Relaxed structures: La2NiPtO6

In La2NiPtO6, one Ni atom in 4 was replaced by Cr, Fe or Bi. All runs used one cell of 40 atoms, in which the atoms and the lattice relaxed.

Cr substituting for Ni in La2NiPtO6 (C2/m), 1 in 4, spin-polarized, not the ground state, relaxed in PBEsol:
{"group": "C2/m", "cell": {"a": 11.289, "b": 10.893, "c": 9.627, "beta": 125.09}, "sites": [["Cr", "2a", 0, 0, 0], ["La", "4i", 0.1141, 0.5, 0.7443], ["La", "4i", 0.1212, 0, 0.7462], ["La", "8j", 0.1208, 0.2544, 0.252], ["Ni", "2b", 0, 0.5, 0], ["Ni", "4h", 0, 0.2491, 0.5], ["O", "4i", 0.167, 0, 0.2386], ["O", "4i", 0.1697, 0.5, 0.2554], ["O", "8j", 0.0934, 0.1246, 0.9438], ["O", "8j", 0.0944, 0.1249, 0.4417], ["O", "8j", 0.0956, 0.3758, 0.943], ["O", "8j", 0.0981, 0.3749, 0.4497], ["O", "8j", 0.1708, 0.2459, 0.7492], ["Pt", "4e", 0.25, 0.25, 0], ["Pt", "4i", 0.2467, 0, 0.493]]}

Cr substituting for Ni in La2NiPtO6 (C2/m), 1 in 4, spin-polarized, not the ground state, relaxed in r2SCAN+rVV10:
{"group": "C2/m", "cell": {"a": 11.355, "b": 11.003, "c": 9.663, "beta": 125.68}, "sites": [["Cr", "2a", 0, 0, 0], ["La", "4i", 0.1168, 0.5, 0.7469], ["La", "4i", 0.1213, 0, 0.7487], ["La", "8j", 0.1214, 0.2527, 0.2512], ["Ni", "2b", 0, 0.5, 0], ["Ni", "4h", 0, 0.2492, 0.5], ["O", "4i", 0.1687, 0, 0.244], ["O", "4i", 0.1703, 0.5, 0.2534], ["O", "8j", 0.0961, 0.1239, 0.9486], ["O", "8j", 0.0973, 0.1246, 0.4451], ["O", "8j", 0.0978, 0.3752, 0.9458], ["O", "8j", 0.0995, 0.3751, 0.4499], ["O", "8j", 0.1707, 0.2468, 0.7497], ["Pt", "4e", 0.25, 0.25, 0], ["Pt", "4i", 0.2482, 0, 0.4962]]}

Fe substituting for Ni in La2NiPtO6 (C2/m), 1 in 4, spin-polarized, not the ground state, relaxed in r2SCAN:
{"group": "C2/m", "cell": {"a": 11.337, "b": 11.047, "c": 9.731, "beta": 125.37}, "sites": [["Fe", "2a", 0, 0, 0], ["La", "4i", 0.118, 0.5, 0.7478], ["La", "4i", 0.1199, 0, 0.7493], ["La", "8j", 0.1205, 0.2529, 0.251], ["Ni", "2b", 0, 0.5, 0], ["Ni", "4h", 0, 0.2494, 0.5], ["O", "4i", 0.1706, 0, 0.2497], ["O", "4i", 0.171, 0.5, 0.2506], ["O", "8j", 0.0961, 0.1254, 0.9471], ["O", "8j", 0.0976, 0.3751, 0.9441], ["O", "8j", 0.0978, 0.1247, 0.4446], ["O", "8j", 0.098, 0.3754, 0.447], ["O", "8j", 0.1714, 0.2476, 0.7512], ["Pt", "4e", 0.25, 0.25, 0], ["Pt", "4i", 0.2496, 0, 0.4987]]}

Fe substituting for Ni in La2NiPtO6 (C2/m), 1 in 4, spin-polarized, not the ground state, relaxed in PBEsol:
{"group": "C2/m", "cell": {"a": 11.306, "b": 10.92, "c": 9.64, "beta": 125.26}, "sites": [["Fe", "2a", 0, 0, 0], ["La", "4i", 0.1173, 0.5, 0.7462], ["La", "4i", 0.1199, 0, 0.7483], ["La", "8j", 0.1201, 0.2534, 0.2508], ["Ni", "2b", 0, 0.5, 0], ["Ni", "4h", 0, 0.2491, 0.5], ["O", "4i", 0.1685, 0, 0.2467], ["O", "4i", 0.171, 0.5, 0.2506], ["O", "8j", 0.0956, 0.1249, 0.4425], ["O", "8j", 0.0957, 0.1252, 0.9474], ["O", "8j", 0.0959, 0.3756, 0.9422], ["O", "8j", 0.0962, 0.3752, 0.4461], ["O", "8j", 0.1714, 0.2467, 0.7493], ["Pt", "4e", 0.25, 0.25, 0], ["Pt", "4i", 0.2493, 0, 0.4979]]}

Fe substituting for Ni in La2NiPtO6 (C2/m), 1 in 4, spin-polarized, not the ground state, relaxed in r2SCAN+rVV10:
{"group": "C2/m", "cell": {"a": 11.32, "b": 10.999, "c": 9.693, "beta": 125.48}, "sites": [["Fe", "2a", 0, 0, 0], ["La", "4i", 0.1184, 0.5, 0.7477], ["La", "4i", 0.1204, 0, 0.7493], ["La", "8j", 0.121, 0.2529, 0.251], ["Ni", "2b", 0, 0.5, 0], ["Ni", "4h", 0, 0.2494, 0.5], ["O", "4i", 0.1698, 0, 0.2491], ["O", "4i", 0.1703, 0.5, 0.2502], ["O", "8j", 0.0963, 0.1254, 0.9478], ["O", "8j", 0.0978, 0.3753, 0.9449], ["O", "8j", 0.098, 0.1249, 0.4454], ["O", "8j", 0.0983, 0.3753, 0.4479], ["O", "8j", 0.1707, 0.2477, 0.7506], ["Pt", "4e", 0.25, 0.25, 0], ["Pt", "4i", 0.2495, 0, 0.4986]]}

Fe substituting for Ni in La2NiPtO6 (C2/m), 1 in 4, spin-polarized, not the ground state, relaxed in HSE06:
{"group": "C2/m", "cell": {"a": 11.27, "b": 11.062, "c": 9.742, "beta": 125.21}, "sites": [["Fe", "2a", 0, 0, 0], ["La", "4i", 0.1302, 0, 0.7495], ["La", "4i", 0.1319, 0.5, 0.7497], ["La", "8j", 0.1321, 0.2524, 0.2515], ["Ni", "2b", 0, 0.5, 0], ["Ni", "4h", 0, 0.2501, 0.5], ["O", "4i", 0.079, 0.5, 0.2531], ["O", "4i", 0.0829, 0, 0.2587], ["O", "8j", 0.0807, 0.2504, 0.755], ["O", "8j", 0.1539, 0.1277, 0.0565], ["O", "8j", 0.154, 0.1238, 0.5561], ["O", "8j", 0.1543, 0.3757, 0.5551], ["O", "8j", 0.1554, 0.3746, 0.0567], ["Pt", "4e", 0.25, 0.25, 0], ["Pt", "4i", 0.2494, 0.5, 0.4987]]}

Bi substituting for Ni in La2NiPtO6 (C2/m), 1 in 4, spin-polarized, not the ground state, relaxed in r2SCAN:
{"group": "C2/m", "cell": {"a": 11.495, "b": 11.2, "c": 9.884, "beta": 125.14}, "sites": [["Bi", "2a", 0, 0, 0], ["La", "4i", 0.1136, 0.5, 0.7293], ["La", "4i", 0.1351, 0, 0.7457], ["La", "8j", 0.1391, 0.2581, 0.2637], ["Ni", "2b", 0, 0.5, 0], ["Ni", "4h", 0, 0.2477, 0.5], ["O", "4i", 0.0791, 0.5, 0.2473], ["O", "4i", 0.0827, 0, 0.2677], ["O", "8j", 0.0763, 0.2441, 0.7568], ["O", "8j", 0.1447, 0.374, 0.5408], ["O", "8j", 0.1499, 0.125, 0.554], ["O", "8j", 0.1558, 0.3733, 0.0615], ["O", "8j", 0.177, 0.1302, 0.0827], ["Pt", "4e", 0.25, 0.25, 0], ["Pt", "4i", 0.2483, 0.5, 0.4938]]}

Bi substituting for Ni in La2NiPtO6 (C2/m), 1 in 4, spin-polarized, not the ground state, relaxed in PBEsol:
{"group": "C2/m", "cell": {"a": 11.439, "b": 11.08, "c": 9.837, "beta": 125.22}, "sites": [["Bi", "2a", 0, 0, 0], ["La", "4i", 0.113, 0.5, 0.727], ["La", "4i", 0.1359, 0, 0.7467], ["La", "8j", 0.139, 0.2582, 0.2641], ["Ni", "2b", 0, 0.5, 0], ["Ni", "4h", 0, 0.247, 0.5], ["O", "4i", 0.0781, 0.5, 0.2466], ["O", "4i", 0.0826, 0, 0.2685], ["O", "8j", 0.0756, 0.2425, 0.7552], ["O", "8j", 0.1443, 0.3738, 0.5402], ["O", "8j", 0.1503, 0.125, 0.5555], ["O", "8j", 0.155, 0.3735, 0.0629], ["O", "8j", 0.1795, 0.1304, 0.0868], ["Pt", "4e", 0.25, 0.25, 0], ["Pt", "4i", 0.248, 0.5, 0.4928]]}

Bi substituting for Ni in La2NiPtO6 (C2/m), 1 in 4, spin-polarized, not the ground state, relaxed in r2SCAN+rVV10:
{"group": "C2/m", "cell": {"a": 11.485, "b": 11.15, "c": 9.842, "beta": 125.28}, "sites": [["Bi", "2a", 0, 0, 0], ["La", "4i", 0.1131, 0.5, 0.7291], ["La", "4i", 0.135, 0, 0.746], ["La", "8j", 0.1384, 0.2579, 0.2637], ["Ni", "2b", 0, 0.5, 0], ["Ni", "4h", 0, 0.2475, 0.5], ["O", "4i", 0.079, 0.5, 0.2465], ["O", "4i", 0.0827, 0, 0.2678], ["O", "8j", 0.0765, 0.2437, 0.7559], ["O", "8j", 0.1441, 0.3739, 0.5397], ["O", "8j", 0.1494, 0.1252, 0.5533], ["O", "8j", 0.1548, 0.3733, 0.0602], ["O", "8j", 0.177, 0.13, 0.0825], ["Pt", "4e", 0.25, 0.25, 0], ["Pt", "4i", 0.2482, 0.5, 0.4934]]}
